Relaxed structures: MgScTa

In MgScTa, a fraction x of the Mg atoms was replaced by Cd. Every composition used one cell of 9 atoms with 3 of these sites, and the atoms and the lattice relaxed.

MgScTa (Fmm2), relaxed in PBEsol (VASP):
{"group": "Fmm2", "cell": {"a": 4.107, "b": 4.121, "c": 14.416}, "sites": [["Mg", "4a", 0, 0, 0.3216], ["Sc", "4a", 0, 0, 0.0069], ["Ta", "4a", 0, 0, 0.6564]]}

CdScTa (Fmm2), relaxed in PBEsol (VASP):
{"group": "Fmm2", "cell": {"a": 4.104, "b": 4.111, "c": 13.895}, "sites": [["Cd", "4a", 0, 0, 0.3251], ["Sc", "4a", 0, 0, 0.0015], ["Ta", "4a", 0, 0, 0.6584]]}
